Sn2HgSeTe2 (Imm2)

This crystal was modelled from Pb2HgSeTe2 (Imm2; itself made from PbTe by substitution) by replacing Pb by Sn.

r2SCAN: meta-GGA DFT (our DFT code), gave the structure
HSE06: hybrid DFT (our DFT code), relaxed for itself
PBEsol: plane-wave DFT (GPAW), relaxed for itself
PET-MAD-S 1.6: machine-learned potential, relaxed for itself

Computing times, on virtual CPUs of a shared AMD EPYC server
Method | k-points | One run
r2SCAN (our DFT code) | 8×8×8 | 2.6 min on 1 CPU
r2SCAN (GPAW) | 8×8×8 | not given
PBEsol (GPAW) | 8×8×8 | not given
TASK (VASP) | 8×8×8 | not given
r2SCAN+SOC (our DFT code) | 8×8×8 | 3.1 min on 2 CPUs
HSE06 (our DFT code) | 7×7×7 | 82 s on 8 CPUs
PET-MAD-S 1.6 | n/a | under 1 s on 1 CPU
One run is the wall time to compute the 6-atom cell from scratch, at fixed geometry with those k-points, plus any analysis of its bands, orbitals and charges, which differs between methods.

A machine-learned potential finds that this structure, once disturbed, distorts and gains at least 19 meV per atom. HSE06 tends to make a metal's bands too wide and its moments too large, so a GGA is often nearer to measurement. The density of states is a broadened average over interpolated bands, and can be 20% or more from the value at the Fermi level itself.

Property | r2SCAN | HSE06 | PBEsol | PET-MAD-S 1.6
Formation energy (eV/atom) | −0.229 | −0.223 | −0.244 | −0.244
Volume per atom (Å³) | 29.53 | 29.45 | 27.98 | 29.55
Density of states at E_F (states/eV per atom) | 0.38 | 0.29 | 0.42 | n/a

It has no band gap in r2SCAN. It has none in HSE06 either.

At 0 K, PET-MAD-S 1.6 finds it unstable, with imaginary vibration at the zone centre (down to 48i cm⁻¹).

The crystal is orthorhombic, Imm2 (No. 44), with a = 4.365 Å, b = 5.957 Å, c = 13.630 Å. Its sites are Se 2a (0, 0, 0.6813); Te 2a (0, 0, 0.9977), 2a (0, 0, 0.3282); Hg 2b (0, 1/2, 0.0067); Sn 2b (1/2, 0, 0.1659), 2b (0, 1/2, 0.3202).